Relaxed structures: Hf3TiS7Se

In Hf3TiS7Se, one Hf atom in 9 (next to 4 S and 2 Se) was replaced by Lu, Ta or Bi. All runs used one cell of 36 atoms, in which the atoms and the lattice relaxed.

Hf3TiS7Se (Cm), relaxed in HSE06+D3(BJ):
{"group": "Cm", "cell": {"a": 12.961, "b": 3.555, "c": 12.304, "beta": 118.48}, "sites": [["Hf", "2a", 0.0002, 0, 0.9944], ["Hf", "2a", 0.0008, 0.5, 0.2486], ["Hf", "2a", 0.0038, 0, 0.5083], ["S", "2a", 0.1236, 0, 0.8882], ["S", "2a", 0.1271, 0.5, 0.1436], ["S", "2a", 0.1273, 0, 0.3994], ["S", "2a", 0.1276, 0.5, 0.6568], ["S", "2a", 0.3729, 0.5, 0.0996], ["S", "2a", 0.375, 0, 0.8451], ["S", "2a", 0.38, 0.5, 0.6153], ["Se", "2a", 0.3605, 0, 0.3499], ["Ti", "2a", 0.0013, 0.5, 0.751]]}

Lu substituting for Hf (next to 4 S and 2 Se) in Hf3TiS7Se (Cm), 1 in 9, relaxed in r2SCAN+D3(BJ):
36
Lattice="6.6293 5.4015 -0.0724 -6.6293 5.4015 0.0724 0.8581 -5.4015 11.0297" pbc="T T T"
S -2.213 3.601 1.139
S 4.42 5.388 1.072
S -2.209 7.216 1.144
S 0.821 1.796 1.537
S 0.821 5.406 1.537
S 0.815 9.003 1.559
Hf 5.222 3.601 2.677
Hf -1.421 1.804 2.752
Hf -1.421 5.398 2.752
Se 2.805 3.601 3.843
Se -3.816 1.754 3.884
Se -3.816 5.448 3.884
S -0.584 3.601 4.294
S -0.673 -0.001 4.383
S -0.673 7.203 4.383
Hf 3.731 1.802 5.578
Hf -2.898 -0.002 5.65
Lu -2.828 3.601 5.657
S 1.518 1.8 6.792
S 1.518 5.402 6.792
S 1.494 -1.801 6.852
S 4.485 0.088 7.23
S 4.482 3.601 7.159
S -2.144 1.712 7.302
Ti 2.309 -0.012 8.25
Ti -4.321 1.813 8.322
Ti 2.301 3.601 8.299
S 0.122 -3.607 9.38
S 0.122 0.006 9.38
S 0.124 3.601 9.361
S 3.101 -1.801 9.762
S -3.539 -0.023 9.84
S 3.091 1.823 9.768
Hf 0.893 -1.801 10.964
Hf -5.738 0.005 11.042
Hf 0.891 1.795 10.97

Lu substituting for Hf (next to 4 S and 2 Se) in Hf3TiS7Se (Cm), 1 in 9, relaxed in rVV10:
36
Lattice="6.6474 5.4596 -0.1023 -6.6474 5.4596 0.1023 0.8118 -5.4596 11.1225" pbc="T T T"
S -2.241 3.64 1.148
S 4.409 5.444 1.053
S -2.238 7.295 1.155
S 0.831 1.815 1.551
S 0.831 5.465 1.551
S 0.825 9.099 1.576
Hf 5.228 3.64 2.676
Hf -1.439 1.823 2.781
Hf -1.439 5.456 2.781
Se -3.869 1.774 3.924
Se 2.771 3.64 3.855
Se -3.869 5.506 3.924
S -0.586 3.64 4.34
S -0.678 0.001 4.433
S -0.678 7.278 4.433
Hf 3.722 1.824 5.62
Hf -2.926 -0.004 5.723
Lu -2.846 3.64 5.725
S 1.479 1.819 6.838
S 1.479 5.461 6.838
S 1.452 -1.82 6.892
S 4.485 3.64 7.214
S 4.483 0.089 7.289
S -2.165 1.731 7.391
Ti 2.274 -0.014 8.301
Ti -4.373 1.834 8.404
Ti 2.277 3.64 8.38
S 0.069 3.64 9.429
S 0.062 -3.646 9.451
S 0.062 0.007 9.451
S 3.08 -1.82 9.841
S 3.072 1.845 9.852
S -3.575 -0.025 9.954
Hf 0.849 -1.82 11.048
Hf 0.844 1.812 11.059
Hf -5.804 0.007 11.162

Lu substituting for Hf (next to 4 S and 2 Se) in Hf3TiS7Se (Cm), 1 in 9, relaxed in HSE06+D3(BJ):
36
Lattice="6.4202 5.3537 -0.1418 -6.4202 5.3537 0.1418 0.7137 -5.3537 10.8513" pbc="T T T"
S 4.209 5.339 0.977
S -2.214 3.569 1.113
S -2.211 7.153 1.119
S 0.827 1.778 1.525
S 0.827 5.36 1.525
S 0.82 8.923 1.547
Hf 5.021 3.569 2.578
Hf -1.416 1.786 2.721
Hf -1.416 5.352 2.721
Se 2.626 3.569 3.739
Se -3.784 1.743 3.854
Se -3.784 5.395 3.854
S -0.547 3.569 4.246
S -0.642 0 4.346
S -0.642 7.138 4.346
Hf 3.559 1.787 5.454
Hf -2.861 -0.002 5.596
Lu -2.776 3.569 5.617
S 1.332 -1.785 6.718
S 1.347 1.784 6.655
S 1.347 5.355 6.655
S 4.309 3.569 7.042
S 4.314 0.098 7.119
S -2.106 1.687 7.261
Ti 2.153 -0.01 8.103
Ti 2.139 3.569 8.135
Ti -4.267 1.794 8.245
S -0.028 -3.573 9.199
S -0.028 0.004 9.199
S -0.027 3.569 9.177
S 2.948 -1.785 9.594
S 2.936 1.81 9.599
S -3.484 -0.025 9.74
Hf 0.745 -1.785 10.782
Hf 0.741 1.78 10.783
Hf 0.741 5.358 10.783

Ta substituting for Hf (next to 4 S and 2 Se) in Hf3TiS7Se (Cm), 1 in 9, relaxed in r2SCAN+D3(BJ):
36
Lattice="6.6626 5.3559 -0.0144 -6.6626 5.3559 0.0144 0.9577 -5.3559 10.9524" pbc="T T T"
S -2.201 3.571 1.133
S 4.455 5.367 1.117
S -2.208 7.13 1.132
S 0.839 8.927 1.549
S 0.837 1.785 1.564
S 0.837 5.356 1.564
Hf -1.394 1.796 2.734
Hf 5.252 3.571 2.712
Hf -1.394 5.345 2.734
Se 2.846 3.571 3.85
Se -3.82 1.824 3.886
Se -3.82 5.317 3.886
S -0.635 0.003 4.352
S -0.71 3.571 4.408
S -0.635 7.139 4.352
Hf -2.86 0.006 5.575
Hf 3.803 1.779 5.561
Ta -2.954 3.571 5.604
S 1.608 -1.785 6.688
S 1.591 1.782 6.739
S 1.591 5.359 6.739
S 4.59 -0.071 7.092
S -2.073 1.856 7.106
S 4.589 3.571 7.136
Ti 2.406 0.034 8.244
Ti 2.393 3.571 8.197
Ti -4.257 1.751 8.258
S 0.222 -3.565 9.285
S 0.222 -0.005 9.285
S 0.211 3.571 9.299
S 3.215 -1.785 9.699
S -3.447 0.01 9.719
S 3.216 1.776 9.704
Hf 1.025 -1.785 10.888
Hf -5.661 -0.003 10.908
Hf 1.002 1.788 10.894

Ta substituting for Hf (next to 4 S and 2 Se) in Hf3TiS7Se (Cm), 1 in 9, relaxed in rVV10:
36
Lattice="6.6733 5.4168 -0.0486 -6.6733 5.4168 0.0486 0.9033 -5.4168 11.0373" pbc="T T T"
S -2.227 3.611 1.143
S 4.439 5.43 1.092
S -2.235 7.209 1.141
S 0.85 1.803 1.577
S 0.85 5.419 1.577
S 0.85 9.028 1.563
Hf 5.242 3.611 2.704
Hf -1.403 1.824 2.767
Hf -1.403 5.399 2.767
Se -3.871 1.84 3.922
Se 2.804 3.611 3.853
Se -3.871 5.382 3.922
S -0.638 0 4.4
S -0.638 7.222 4.4
S -0.715 3.611 4.454
Hf -2.882 0.008 5.64
Hf 3.791 1.798 5.591
Ta -3.014 3.611 5.683
S 1.55 -1.806 6.727
S 1.543 1.803 6.777
S 1.543 5.42 6.777
S 4.582 -0.072 7.138
S -2.091 1.878 7.187
S 4.577 3.611 7.186
Ti 2.345 3.611 8.235
Ti 2.377 0.052 8.315
Ti -4.296 1.754 8.363
S 0.16 -3.605 9.345
S 0.16 -0.006 9.345
S 0.142 3.611 9.361
S 3.19 -1.806 9.773
S -3.482 0.008 9.827
S 3.191 1.797 9.779
Hf 0.976 -1.806 10.967
Hf -5.732 -0.005 11.025
Hf 0.942 1.81 10.976

Bi substituting for Hf (next to 4 S and 2 Se) in Hf3TiS7Se (Cm), 1 in 9, relaxed in r2SCAN+D3(BJ) (doubtful):
36
Lattice="6.6698 5.429 -0.0879 -6.6698 5.429 0.0879 0.8371 -5.429 11.0503" pbc="T T T"
S 4.474 5.398 1.067
S -2.201 3.619 1.161
S -2.196 7.269 1.155
S 0.83 1.8 1.526
S 0.83 5.438 1.526
S 0.822 9.048 1.566
Hf -1.392 1.806 2.747
Hf 5.288 3.619 2.682
Hf -1.392 5.432 2.747
Se -3.843 1.629 3.825
Se 2.842 3.619 3.834
Se -3.843 5.609 3.825
S -0.571 3.619 4.271
S -0.681 0.007 4.412
S -0.681 7.232 4.412
Hf 3.764 1.848 5.603
Bi -3.007 3.619 5.568
Hf -2.906 -0.039 5.691
S 1.527 1.816 6.797
S 1.527 5.422 6.797
S 1.406 -1.81 6.929
S 4.491 3.619 7.194
S 4.461 0.108 7.259
S -2.209 1.702 7.347
Ti 2.295 0.019 8.28
Ti 2.264 3.619 8.325
Ti -4.375 1.791 8.368
S 0.095 -3.634 9.417
S 0.095 0.014 9.417
S 0.108 3.619 9.376
S 3.083 -1.81 9.776
S 3.069 1.846 9.79
S -3.601 -0.036 9.878
Hf 0.878 -1.81 10.964
Hf 0.869 1.806 10.997
Hf -5.801 0.004 11.085

Bi substituting for Hf (next to 4 S and 2 Se) in Hf3TiS7Se (Cm), 1 in 9, relaxed in rVV10:
36
Lattice="6.6553 5.5021 -0.1366 -6.6553 5.5021 0.1366 0.756 -5.5021 11.1508" pbc="T T T"
S 4.425 5.464 1.031
S -2.237 3.668 1.164
S -2.23 7.375 1.167
S 0.831 1.821 1.531
S 0.831 5.515 1.531
S 0.816 9.17 1.583
Hf 5.253 3.668 2.663
Hf -1.428 1.836 2.774
Hf -1.428 5.5 2.774
Se -3.887 1.671 3.863
Se 2.781 3.668 3.858
Se -3.887 5.665 3.863
S -0.531 3.668 4.277
S -0.705 0.015 4.463
S -0.705 7.321 4.463
Hf 3.704 1.86 5.637
Bi -2.976 3.668 5.654
Hf -2.952 -0.026 5.774
S 1.449 1.826 6.847
S 1.449 5.51 6.847
S 1.356 -1.834 6.99
S 4.44 3.668 7.231
S 4.431 0.159 7.365
S -2.224 1.675 7.502
Ti 2.256 0.016 8.329
Ti 2.212 3.668 8.418
Ti -4.399 1.818 8.466
S 0.014 3.668 9.443
S 0.004 -3.682 9.498
S 0.004 0.014 9.498
S 3.032 -1.834 9.871
S 3.01 1.89 9.887
S -3.645 -0.056 10.023
Hf 0.799 -1.834 11.049
Hf 0.775 1.825 11.086
Hf 0.775 5.512 11.086
